Relaxed structures: PdSe

A uniaxial stress strained PdSe along [110]. Positive strain is tensile. The atoms and the rest of the lattice relaxed, so that the only stress is the imposed one.

PdSe (P42/m), -1.2% uniaxial strain along [110], relaxed in PBEsol (VASP):
{"group": "P2/m", "cell": {"a": 6.671, "b": 6.938, "c": 6.72, "beta": 91.04}, "sites": [["Pd", "1c", 0, 0, 0.5], ["Pd", "1e", 0.5, 0.5, 0], ["Pd", "2i", 0, 0.2487, 0], ["Pd", "2m", 0.474, 0, 0.2649], ["Pd", "2n", 0.2616, 0.5, 0.5301], ["Se", "4o", 0.1968, 0.2274, 0.3092], ["Se", "4o", 0.3051, 0.2708, 0.8053]]}

PdSe (P42/m), -2.4% uniaxial strain along [110], relaxed in PBEsol (VASP):
{"group": "P2/m", "cell": {"a": 6.628, "b": 6.961, "c": 6.726, "beta": 92.1}, "sites": [["Pd", "1c", 0, 0, 0.5], ["Pd", "1e", 0.5, 0.5, 0], ["Pd", "2i", 0, 0.2478, 0], ["Pd", "2m", 0.4764, 0, 0.267], ["Pd", "2n", 0.2606, 0.5, 0.5318], ["Se", "4o", 0.1984, 0.2265, 0.3116], ["Se", "4o", 0.3034, 0.2699, 0.806]]}

PdSe (P42/m), -3.6% uniaxial strain along [110], relaxed in PBEsol (VASP):
{"group": "P2/m", "cell": {"a": 6.584, "b": 6.983, "c": 6.734, "beta": 93.15}, "sites": [["Pd", "1c", 0, 0, 0.5], ["Pd", "1e", 0.5, 0.5, 0], ["Pd", "2i", 0, 0.247, 0], ["Pd", "2m", 0.4789, 0, 0.2687], ["Pd", "2n", 0.26, 0.5, 0.5335], ["Se", "4o", 0.2001, 0.2256, 0.314], ["Se", "4o", 0.3017, 0.269, 0.8066]]}

PdSe (P42/m), -3.6% uniaxial strain along [110], other dimensions held, relaxed in PBEsol (VASP):
{"group": "P2/m", "cell": {"a": 6.595, "b": 6.916, "c": 6.595, "beta": 92.1}, "sites": [["Pd", "1c", 0, 0, 0.5], ["Pd", "1e", 0.5, 0.5, 0], ["Pd", "2i", 0, 0.2466, 0], ["Pd", "2m", 0.4775, 0, 0.2668], ["Pd", "2n", 0.2642, 0.5, 0.5311], ["Se", "4o", 0.2008, 0.2265, 0.3117], ["Se", "4o", 0.3028, 0.2682, 0.8063]]}
